Crystal record: Li3Mn2Zn3 (P4mm)

The starting structure is that of MnZn3 (Pm-3m), with half of the Zn replaced by Li in one ordered arrangement.

How was it computed?
Structure relaxed by PBE in the program VASP.

Computing times, on virtual CPUs of a shared server
Method | k-points | One run
PBE (VASP) | 9×9×5 | 2.8 min on 6 CPUs
One run is the wall time to compute the 8-atom cell from scratch, at fixed geometry with those k-points, plus any analysis of its bands, orbitals and charges, which differs between methods.

A machine-learned potential finds that this structure, once disturbed, distorts and gains at least 47 meV per atom. The density of states is a broadened average over interpolated bands, and can be 20% or more from the value at the Fermi level itself. The formation energy's elemental references include antiferromagnetic fcc Mn. The spins were started parallel, and another order may lie lower.

Where are the atoms?
data_Li3Mn2Zn3
_symmetry_space_group_name_H-M 'P4mm'
_symmetry_Int_Tables_number 99
_cell_length_a 4.133
_cell_length_b 4.133
_cell_length_c 7.116
_cell_angle_alpha 90
_cell_angle_beta 90
_cell_angle_gamma 90
loop_
_atom_site_label
_atom_site_fract_x
_atom_site_fract_y
_atom_site_fract_z
Li1 0.5 0.5 0.9849
Li2 0 0.5 0.2565
Mn1 0 0 0.9755
Mn2 0 0 0.5197
Zn1 0.5 0.5 0.5065
Zn2 0 0.5 0.7502

What does the calculation predict?
Method | Formation energy (eV/atom) | Spin moment per atom (μB) | Volume per atom (Å³) | Density of states at E_F (states/eV per atom)
PBE | 0.097 | 0.91 | 15.19 | 0.63

It has no band gap in PBE, and the states at the Fermi level are mainly Mn d. The machine-learned potential PET-OMat-S has no result, as it relaxes the parent to another structure.

What is known of its stability?
In PBE it is unstable against its elements.